Relaxed structures: InAl2NAs2

In InAl2NAs2, every As atom was replaced by P or Sb. Each began in the structure of InAl2NAs2, and the atoms and the lattice relaxed within its symmetry.

InAl2NP2 (I-4m2), held on the lattice of InAl2NAs2, relaxed in PBE (VASP):
{"group": "I-4m2", "cell": {"a": 3.865, "c": 15.777}, "sites": [["Al", "4e", 0, 0, 0.3047], ["In", "2a", 0, 0, 0], ["N", "2d", 0, 0.5, 0.75], ["P", "4f", 0, 0.5, 0.1062]]}
